Relaxed structures: Ru2ZnGe

One point defect at a time was put into Ru2ZnGe: Zn vacancy; Zn-on-Ge antisite; O interstitial. The perfect cell has 32 atoms. Its lattice was held, and the atoms relaxed.

Ru2ZnGe (P4/mmm), relaxed in PBEsol (VASP):
{"group": "P4/mmm", "cell": {"a": 2.984, "c": 5.996}, "sites": [["Ge", "1a", 0, 0, 0], ["Ru", "2h", 0.5, 0.5, 0.2384], ["Zn", "1b", 0, 0, 0.5]]}

A neutral Zn vacancy in Ru2ZnGe (P4/mmm), 32-atom cell, relaxed in PBEsol (VASP):
{"group": "I4/mmm", "cell": {"a": 8.439, "c": 11.992}, "sites": [["Ge", "4d", 0, 0.5, 0.25], ["Ge", "4e", 0, 0, 0.2428], ["Ge", "8f", 0.25, 0.25, 0.25], ["Ru", "16n", 0, 0.2469, 0.3689], ["Ru", "16n", 0, 0.2529, 0.1303], ["Zn", "2b", 0, 0, 0.5], ["Zn", "4c", 0, 0.5, 0], ["Zn", "8h", 0.2479, 0.2479, 0]]}

A neutral Zn-on-Ge antisite in Ru2ZnGe (P4/mmm), 32-atom cell, relaxed in PBEsol (VASP):
{"group": "I4/mmm", "cell": {"a": 8.439, "c": 11.992}, "sites": [["Ge", "2b", 0, 0, 0.5], ["Ge", "4c", 0, 0.5, 0], ["Ge", "8h", 0.2457, 0.2457, 0], ["Ru", "16n", 0, 0.2487, 0.3817], ["Ru", "16n", 0, 0.2545, 0.1208], ["Zn", "2a", 0, 0, 0], ["Zn", "4d", 0, 0.5, 0.25], ["Zn", "4e", 0, 0, 0.2462], ["Zn", "8f", 0.25, 0.25, 0.25]]}

A neutral O interstitial in Ru2ZnGe (P4/mmm), 32-atom cell, relaxed in PBEsol (VASP):
{"group": "Fmm2", "cell": {"a": 11.934, "b": 11.992, "c": 11.934}, "sites": [["Ge", "16e", 0.1227, 0.25, 0.8771], ["Ge", "16e", 0.1275, 0.2493, 0.6271], ["O", "4a", 0, 0, 0.6271], ["Ru", "8c", 0, 0.1282, 0.5024], ["Ru", "8c", 0, 0.1282, 0.7518], ["Ru", "8c", 0, 0.1353, 0.0021], ["Ru", "8c", 0, 0.1354, 0.2521], ["Ru", "16e", 0.2473, 0.1334, 0.2558], ["Ru", "16e", 0.2473, 0.1334, 0.9984], ["Zn", "8d", 0.1203, 0, 0.1271], ["Zn", "8d", 0.1252, 0, 0.3756], ["Zn", "8d", 0.1252, 0, 0.8785], ["Zn", "8d", 0.1634, 0, 0.6271]]}
